Relaxed structures: SnGeSi

Films of SnGeSi with (010) faces were cut to different thicknesses. Hydrogen caps every broken bond. Indices refer to the conventional cell of the ordered crystal (Cm). The in-plane lattice was held at the bulk's, and all atoms relaxed.

SnGeSi (Cm), relaxed in PBE (GPAW):
{"group": "Cm", "cell": {"a": 13.924, "b": 4.208, "c": 5.959, "beta": 115.2}, "sites": [["Ge", "2a", 0.1659, 0, 0.9467], ["Ge", "2a", 0.3232, 0.5, 0.5575], ["Si", "2a", 0.0107, 0.5, 0.2451], ["Si", "2a", 0.164, 0.5, 0.1685], ["Sn", "2a", 0.0026, 0, 0.4957], ["Sn", "2a", 0.3336, 0, 0.8366]]}

The (010) surface of SnGeSi (Cm), 4.2 Å film, hydrogen-capped, relaxed in PBE (GPAW):
24
Lattice="12.5993 0.0003 0 -0.0144 5.9589 0 0 0 17.9301" pbc="T T F"
H 6.298 5.015 6.369
H 2.028 5.051 6.397
H 4.207 2.495 6.558
H 8.667 2.285 6.745
H 12.325 2.277 6.842
H 10.522 5.046 6.953
Sn 2.054 0.042 7.847
Ge 4.2 1.591 7.836
Sn 6.297 5.953 7.826
Ge 8.551 1.385 8.023
Si 10.53 0.013 8.141
Si 12.439 1.39 8.054
Si 4.223 2.993 9.789
Ge 2.244 4.364 9.907
Si 6.132 4.369 9.876
Sn 0.004 2.974 10.104
Sn 8.346 3.022 10.083
Ge 10.492 4.571 10.095
H 4.23 2.067 10.977
H 6.018 5.256 11.089
H 2.36 5.265 11.185
H 10.499 5.475 11.372
H 8.334 2.072 11.533
H 0.006 2.035 11.562

The (010) surface of SnGeSi (Cm), 6.3 Å film, hydrogen-capped, relaxed in PBE (GPAW):
30
Lattice="12.5993 0.0003 0 -0.0144 5.9589 0 0 0 20.0363" pbc="T T F"
H 6.138 4.995 6.483
H 2.196 5.059 6.451
H 8.555 2.236 6.612
H 12.413 2.238 6.692
H 4.229 2.574 6.792
H 10.513 5.036 6.845
Sn 2.083 0.038 7.907
Ge 8.535 1.379 7.925
Si 12.453 1.385 7.934
Sn 6.268 5.943 7.932
Si 10.531 0.026 8.016
Ge 4.202 1.626 8.041
Sn 12.56 2.944 10.018
Si 4.219 3.02 10.018
Sn 8.397 3 10.018
Ge 2.202 4.387 10.018
Si 6.169 4.377 10.018
Ge 10.5 4.639 10.018
Si 10.531 0.026 12.02
Ge 4.202 1.626 11.995
Sn 2.083 0.038 12.13
Ge 8.535 1.379 12.111
Si 12.453 1.385 12.103
Sn 6.268 5.943 12.105
H 4.229 2.574 13.244
H 10.513 5.036 13.191
H 12.413 2.238 13.344
H 8.555 2.236 13.424
H 6.138 4.995 13.554
H 2.196 5.059 13.586

The (010) surface of SnGeSi (Cm), 8.4 Å film, hydrogen-capped, relaxed in PBE (GPAW):
36
Lattice="12.5993 0.0003 0 -0.0144 5.9589 0 0 0 22.1424" pbc="T T F"
H 6.15 5.023 6.438
H 2.175 5.1 6.401
H 8.611 2.215 6.607
H 12.36 2.232 6.712
H 4.228 2.589 6.802
H 10.521 4.985 6.938
Sn 2.074 0.048 7.878
Ge 8.55 1.372 7.93
Sn 6.273 5.95 7.902
Si 12.437 1.383 7.956
Ge 4.202 1.623 8.039
Si 10.533 0.007 8.083
Sn 12.561 2.939 10.045
Si 4.221 3.022 10.016
Sn 8.393 2.994 10.024
Ge 2.203 4.387 9.982
Si 6.168 4.379 9.983
Ge 10.497 4.642 10.109
Ge 4.205 1.663 12.034
Sn 2.101 0.015 12.119
Si 10.528 0.043 12.126
Sn 6.254 5.919 12.097
Ge 8.51 1.408 12.161
Si 12.475 1.399 12.159
Si 4.226 2.986 14.059
Ge 10.494 4.603 14.103
Sn 12.58 2.971 14.24
Ge 2.243 4.352 14.213
Si 6.131 4.362 14.187
Sn 8.367 3.027 14.264
H 4.229 2.005 15.205
H 10.52 5.569 15.34
H 6.053 5.211 15.431
H 2.304 5.194 15.535
H 12.457 2.044 15.704
H 8.482 2.12 15.741
